Relaxed structures: TaW2Mo2

Biaxial strain was applied to TaW2Mo2 in the (001) plane. Positive strain is tensile. Indices refer to the conventional cell of the ordered crystal (C2/m). The atoms and the rest of the lattice relaxed, so that the only stress is the imposed one.

TaW2Mo2 (C2/m), -0.8% biaxial strain in the (001) plane, relaxed in r2SCAN (VASP):
{"group": "C2/m", "cell": {"a": 13.047, "b": 4.457, "c": 2.793, "beta": 98.16}, "sites": [["Mo", "4i", 0.1018, 0, 0.4037], ["Ta", "2b", 0, 0.5, 0], ["W", "4i", 0.2009, 0.5, 0.7932]]}

TaW2Mo2 (C2/m), -0.8% biaxial strain in the (001) plane, relaxed in PBEsol (VASP):
{"group": "C2/m", "cell": {"a": 12.96, "b": 4.431, "c": 2.774, "beta": 98.11}, "sites": [["Mo", "4i", 0.1016, 0, 0.4027], ["Ta", "2b", 0, 0.5, 0], ["W", "4i", 0.2008, 0.5, 0.7935]]}

TaW2Mo2 (C2/m), +0.8% biaxial strain in the (001) plane, relaxed in r2SCAN (VASP):
{"group": "C2/m", "cell": {"a": 13.257, "b": 4.529, "c": 2.75, "beta": 98.24}, "sites": [["Mo", "4i", 0.1019, 0, 0.404], ["Ta", "2b", 0, 0.5, 0], ["W", "4i", 0.2009, 0.5, 0.7923]]}

TaW2Mo2 (C2/m), +0.8% biaxial strain in the (001) plane, relaxed in PBEsol (VASP):
{"group": "C2/m", "cell": {"a": 13.169, "b": 4.503, "c": 2.732, "beta": 98.22}, "sites": [["Mo", "4i", 0.1018, 0, 0.4029], ["Ta", "2b", 0, 0.5, 0], ["W", "4i", 0.2008, 0.5, 0.7928]]}

TaW2Mo2 (C2/m), +1.6% biaxial strain in the (001) plane, relaxed in r2SCAN (VASP):
{"group": "C2/m", "cell": {"a": 13.363, "b": 4.565, "c": 2.731, "beta": 98.31}, "sites": [["Mo", "4i", 0.102, 0, 0.4041], ["Ta", "2b", 0, 0.5, 0], ["W", "4i", 0.2009, 0.5, 0.7918]]}

TaW2Mo2 (C2/m), +1.6% biaxial strain in the (001) plane, relaxed in PBEsol (VASP):
{"group": "C2/m", "cell": {"a": 13.274, "b": 4.538, "c": 2.713, "beta": 98.3}, "sites": [["Mo", "4i", 0.1019, 0, 0.403], ["Ta", "2b", 0, 0.5, 0], ["W", "4i", 0.2008, 0.5, 0.7924]]}

TaW2Mo2 (C2/m), +1.6% biaxial strain in the (001) plane, other dimensions held, relaxed in r2SCAN (VASP):
{"group": "C2/m", "cell": {"a": 13.363, "b": 4.565, "c": 2.772, "beta": 98.33}, "sites": [["Mo", "4i", 0.1022, 0, 0.4043], ["Ta", "2b", 0, 0.5, 0], ["W", "4i", 0.2009, 0.5, 0.7922]]}

TaW2Mo2 (C2/m), +1.6% biaxial strain in the (001) plane, other dimensions held, relaxed in PBEsol (VASP):
{"group": "C2/m", "cell": {"a": 13.274, "b": 4.538, "c": 2.753, "beta": 98.29}, "sites": [["Mo", "4i", 0.102, 0, 0.4032], ["Ta", "2b", 0, 0.5, 0], ["W", "4i", 0.2009, 0.5, 0.7927]]}
